Relaxed structures: Ti2GeO6

In Ti2GeO6, one Ge atom in 4 was replaced by Al, Fe or Ga. All runs used one cell of 36 atoms, in which the atoms and the lattice relaxed.

Ti2GeO6 (C2/c), relaxed in HSEsol:
{"group": "C2/c", "cell": {"a": 11.39, "b": 12.168, "c": 5.828, "beta": 120.33}, "sites": [["Ge", "4e", 0, 0.2521, 0.75], ["O", "8f", 0.1004, 0.1702, 0.0225], ["O", "8f", 0.1031, 0.334, 0.6832], ["O", "8f", 0.245, 0.0132, 0.4628], ["Ti", "8f", 0.2468, 0.0838, 0.1933]]}

Al substituting for Ge in Ti2GeO6 (C2/c), 1 in 4, spin-polarized, relaxed in PBEsol:
{"group": "C2", "cell": {"a": 11.541, "b": 12.32, "c": 11.594, "beta": 118.51}, "sites": [["Al", "2a", 0, 0.1223, 0], ["Ge", "2b", 0, 0.6238, 0.5], ["Ge", "4c", 0.2494, 0.1274, 0.7486], ["O", "4c", 0.0288, 0.0375, 0.1327], ["O", "4c", 0.0353, 0.5423, 0.6362], ["O", "4c", 0.0988, 0.3853, 0.851], ["O", "4c", 0.1009, 0.8825, 0.3524], ["O", "4c", 0.1123, 0.0465, 0.7153], ["O", "4c", 0.1148, 0.5451, 0.217], ["O", "4c", 0.134, 0.2045, 0.0254], ["O", "4c", 0.1363, 0.7057, 0.5341], ["O", "4c", 0.1504, 0.3673, 0.3981], ["O", "4c", 0.1519, 0.865, 0.8961], ["O", "4c", 0.2132, 0.2082, 0.6117], ["O", "4c", 0.2148, 0.7096, 0.1158], ["Ti", "4c", 0.032, 0.4595, 0.2814], ["Ti", "4c", 0.0322, 0.9574, 0.7801], ["Ti", "4c", 0.2169, 0.2917, 0.9674], ["Ti", "4c", 0.2191, 0.7913, 0.47]]}

Al substituting for Ge in Ti2GeO6 (C2/c), 1 in 4, spin-polarized, relaxed in HSEsol:
{"group": "C2", "cell": {"a": 11.139, "b": 12.276, "c": 11.494, "beta": 117.99}, "sites": [["Al", "2a", 0, 0.1378, 0], ["Ge", "2b", 0, 0.6405, 0.5], ["Ge", "4c", 0.2438, 0.1158, 0.7477], ["O", "4c", 0.0289, 0.5604, 0.6342], ["O", "4c", 0.0485, 0.0333, 0.1175], ["O", "4c", 0.1008, 0.0452, 0.7293], ["O", "4c", 0.1188, 0.395, 0.8431], ["O", "4c", 0.12, 0.8825, 0.3445], ["O", "4c", 0.1269, 0.3621, 0.4065], ["O", "4c", 0.1273, 0.5245, 0.2232], ["O", "4c", 0.1312, 0.2156, 0.0085], ["O", "4c", 0.1337, 0.8602, 0.8996], ["O", "4c", 0.1402, 0.7222, 0.5385], ["O", "4c", 0.2063, 0.7069, 0.1237], ["O", "4c", 0.2075, 0.1891, 0.6062], ["Ti", "4c", 0.0172, 0.9532, 0.7885], ["Ti", "4c", 0.0249, 0.4608, 0.2864], ["Ti", "4c", 0.2275, 0.2946, 0.9579], ["Ti", "4c", 0.2328, 0.7894, 0.4673]]}

Fe substituting for Ge in Ti2GeO6 (C2/c), 1 in 4, spin-polarized, relaxed in PBEsol:
{"group": "C2", "cell": {"a": 11.603, "b": 12.389, "c": 11.631, "beta": 119.04}, "sites": [["Fe", "2a", 0, 0.114, 0], ["Ge", "2b", 0, 0.6335, 0.5], ["Ge", "4c", 0.247, 0.6264, 0.2506], ["O", "4c", 0.018, 0.0242, 0.1235], ["O", "4c", 0.0304, 0.5523, 0.6346], ["O", "4c", 0.0927, 0.8793, 0.3475], ["O", "4c", 0.1019, 0.3879, 0.8402], ["O", "4c", 0.1121, 0.5428, 0.2142], ["O", "4c", 0.1164, 0.2039, 0.0007], ["O", "4c", 0.1171, 0.0458, 0.7186], ["O", "4c", 0.1386, 0.7141, 0.5417], ["O", "4c", 0.1519, 0.3737, 0.4069], ["O", "4c", 0.1654, 0.859, 0.8955], ["O", "4c", 0.2108, 0.7121, 0.1178], ["O", "4c", 0.2192, 0.2047, 0.6111], ["Ti", "4c", 0.0332, 0.4637, 0.2866], ["Ti", "4c", 0.044, 0.9517, 0.7837], ["Ti", "4c", 0.2122, 0.2915, 0.957], ["Ti", "4c", 0.2165, 0.7931, 0.4679]]}

Fe substituting for Ge in Ti2GeO6 (C2/c), 1 in 4, spin-polarized, relaxed in HSEsol:
{"group": "C2", "cell": {"a": 11.423, "b": 12.276, "c": 11.586, "beta": 119.4}, "sites": [["Fe", "2a", 0, 0.1155, 0], ["Ge", "2b", 0, 0.6332, 0.5], ["Ge", "4c", 0.2471, 0.6259, 0.2509], ["O", "4c", 0.0206, 0.0251, 0.1239], ["O", "4c", 0.0334, 0.552, 0.6345], ["O", "4c", 0.1037, 0.8852, 0.3543], ["O", "4c", 0.1112, 0.5434, 0.2172], ["O", "4c", 0.1143, 0.3945, 0.8491], ["O", "4c", 0.1159, 0.2059, 0.9978], ["O", "4c", 0.1181, 0.0441, 0.7213], ["O", "4c", 0.1386, 0.7136, 0.5379], ["O", "4c", 0.1404, 0.3675, 0.3984], ["O", "4c", 0.1541, 0.8529, 0.8884], ["O", "4c", 0.2094, 0.7113, 0.1185], ["O", "4c", 0.2162, 0.2044, 0.6112], ["Ti", "4c", 0.026, 0.4639, 0.2826], ["Ti", "4c", 0.0377, 0.9518, 0.7807], ["Ti", "4c", 0.2187, 0.2915, 0.9606], ["Ti", "4c", 0.2233, 0.7928, 0.4712]]}

Ga substituting for Ge in Ti2GeO6 (C2/c), 1 in 4, spin-polarized, relaxed in PBEsol:
{"group": "C2", "cell": {"a": 11.606, "b": 12.34, "c": 11.611, "beta": 118.67}, "sites": [["Ga", "2a", 0, 0.1241, 0], ["Ge", "2b", 0, 0.6241, 0.5], ["Ge", "4c", 0.25, 0.1269, 0.7476], ["O", "4c", 0.0315, 0.5427, 0.635], ["O", "4c", 0.0332, 0.0363, 0.1394], ["O", "4c", 0.0988, 0.3858, 0.8499], ["O", "4c", 0.0995, 0.8807, 0.3546], ["O", "4c", 0.1134, 0.0463, 0.7146], ["O", "4c", 0.1151, 0.5437, 0.2159], ["O", "4c", 0.1368, 0.706, 0.5383], ["O", "4c", 0.1406, 0.2074, 0.0286], ["O", "4c", 0.1503, 0.867, 0.8978], ["O", "4c", 0.1507, 0.3662, 0.3974], ["O", "4c", 0.2151, 0.7111, 0.1189], ["O", "4c", 0.2156, 0.2059, 0.6097], ["Ti", "4c", 0.0318, 0.9574, 0.7774], ["Ti", "4c", 0.0332, 0.4593, 0.2816], ["Ti", "4c", 0.2183, 0.79, 0.4719], ["Ti", "4c", 0.2188, 0.2932, 0.9657]]}

Ga substituting for Ge in Ti2GeO6 (C2/c), 1 in 4, spin-polarized, relaxed in HSEsol:
{"group": "C2", "cell": {"a": 11.123, "b": 12.309, "c": 11.539, "beta": 118.07}, "sites": [["Ga", "2a", 0, 0.1368, 0], ["Ge", "2b", 0, 0.6393, 0.5], ["Ge", "4c", 0.2438, 0.1174, 0.7474], ["O", "4c", 0.0285, 0.5594, 0.6336], ["O", "4c", 0.0566, 0.0264, 0.1209], ["O", "4c", 0.1013, 0.0481, 0.7329], ["O", "4c", 0.1194, 0.8822, 0.3478], ["O", "4c", 0.1197, 0.3968, 0.8436], ["O", "4c", 0.1266, 0.361, 0.4048], ["O", "4c", 0.1283, 0.525, 0.2245], ["O", "4c", 0.1321, 0.8606, 0.8988], ["O", "4c", 0.1361, 0.2159, 0.0066], ["O", "4c", 0.1408, 0.7206, 0.5392], ["O", "4c", 0.203, 0.7105, 0.1262], ["O", "4c", 0.2065, 0.1893, 0.6052], ["Ti", "4c", 0.016, 0.9528, 0.7868], ["Ti", "4c", 0.0252, 0.4608, 0.2863], ["Ti", "4c", 0.2306, 0.2964, 0.9564], ["Ti", "4c", 0.2332, 0.7886, 0.4687]]}
